Relaxed structures: RuBr3

In RuBr3, one Br atom in 18 was replaced by S, Cl or I. All runs used one cell of 24 atoms, in which the atoms and the lattice relaxed.

RuBr3 (P63/mcm), relaxed in rev-vdW-DF2 (CP2K):
{"group": "P6_3/mcm", "cell": {"a": 6.458, "c": 5.889}, "sites": [["Br", "6g", 0, 0.3169, 0.75], ["Ru", "2b", 0, 0, 0]]}

S substituting for Br in RuBr3 (P63/mcm), 1 in 18, relaxed in rev-vdW-DF2 (CP2K):
24
Lattice="-3.2127 5.5646 5.8852 -3.217 -5.5709 5.8889 6.4331 0.0005 5.8889" pbc="T T T"
Ru -0.036 0.063 2.875
Br -2.209 -3.784 4.42
Br 1.015 -1.758 4.441
Br -2.043 0.028 4.417
Br 4.382 0.021 4.42
Br 0.997 1.783 4.417
Br -2.187 3.789 4.386
Ru -0.011 0.019 5.904
Br -1.02 -1.777 7.366
Br 2.049 -0.005 7.366
Br -1.031 1.786 7.386
Ru -0.003 0.006 8.842
Br 1.029 -1.781 10.3
Br -2.052 -0.001 10.301
Br 1.027 1.776 10.301
Ru 3.181 -5.509 11.831
Ru 0.002 -0.003 11.757
S 2.317 -4.013 13.242
Br -0.999 -1.779 13.244
Br -4.352 -0.008 13.243
Br 2.04 -0.024 13.244
Br -1.021 1.768 13.232
Br 2.183 3.765 13.243
Ru -0.003 0.005 14.725

Cl substituting for Br in RuBr3 (P63/mcm), 1 in 18, relaxed in PBE+D3(BJ) (VASP):
24
Lattice="-3.1921 5.5289 5.8234 -3.2093 -5.5371 5.8216 6.3999 0.0108 5.8216" pbc="T T T"
Ru 0.003 -0.005 0.025
Ru 0 -0.001 2.889
Br -2.034 0.02 4.341
Br 1 1.771 4.341
Br -2.207 -3.776 4.387
Br 1.006 -1.743 4.36
Br 4.374 0.023 4.387
Br -2.183 3.781 4.378
Ru -0.01 0.017 5.81
Br -1.026 -1.738 7.272
Br 2.018 0.019 7.272
Br -1.02 1.766 7.278
Ru -0.006 0.01 8.742
Br 1.012 -1.754 10.186
Br -2.038 0.007 10.193
Br 1.013 1.768 10.193
Ru -0.002 0.003 11.64
Cl 2.248 -3.894 13.097
Br -1.004 -1.758 13.103
Br -4.354 -0.011 13.103
Br 2.025 -0.01 13.103
Br -1.017 1.762 13.101
Br 2.186 3.765 13.103
Ru -0.004 0.007 14.56

Cl substituting for Br in RuBr3 (P63/mcm), 1 in 18, relaxed in rev-vdW-DF2 (CP2K):
24
Lattice="-3.2161 5.5704 5.8755 -3.2348 -5.5791 5.8735 6.4491 0.0118 5.8735" pbc="T T T"
Ru 0.003 -0.005 0.029
Ru -0.001 0.001 2.912
Br -2.225 -3.803 4.427
Br 1.014 -1.757 4.398
Br -2.051 0.022 4.379
Br 4.406 0.025 4.427
Br 1.007 1.788 4.379
Br -2.199 3.809 4.417
Ru -0.011 0.018 5.861
Br -1.034 -1.752 7.337
Br 2.035 0.019 7.337
Br -1.028 1.78 7.345
Ru -0.005 0.009 8.824
Br 1.023 -1.771 10.279
Br -2.057 0.006 10.284
Br 1.024 1.784 10.284
Ru -0.002 0.003 11.741
Cl 2.264 -3.921 13.214
Br -1.011 -1.773 13.219
Br -4.383 -0.01 13.221
Br 2.041 -0.011 13.219
Br -1.026 1.777 13.215
Br 2.201 3.791 13.221
Ru -0.005 0.008 14.689

I substituting for Br in RuBr3 (P63/mcm), 1 in 18, relaxed in rev-vdW-DF2 (CP2K):
24
Lattice="-3.2708 5.6652 5.9092 -3.2112 -5.6247 5.9035 6.4767 -0.0314 5.9035" pbc="T T T"
Ru 0.006 -0.01 2.981
Br -2.172 -3.858 4.404
Br 1.041 -1.803 4.446
Br 4.427 -0.048 4.404
Br -2.24 3.88 4.411
Br -2.038 -0.039 4.463
Br 1.052 1.746 4.463
Ru 0.016 -0.027 5.922
Br -1.003 -1.799 7.397
Br 2.06 -0.031 7.397
Br -1.02 1.766 7.37
Ru 0.001 -0.001 8.848
Br 1.018 -1.763 10.344
Br -2.048 0.01 10.322
Br 1.015 1.779 10.322
Ru -0.012 0.021 11.811
I 2.152 -3.728 13.293
Br -1.063 -1.743 13.277
Br -4.45 0.029 13.285
Br 2.041 0.049 13.277
Br -1.033 1.789 13.287
Br 2.2 3.869 13.285
Ru -0.006 0.011 14.754
Ru -0.007 0.012 17.69
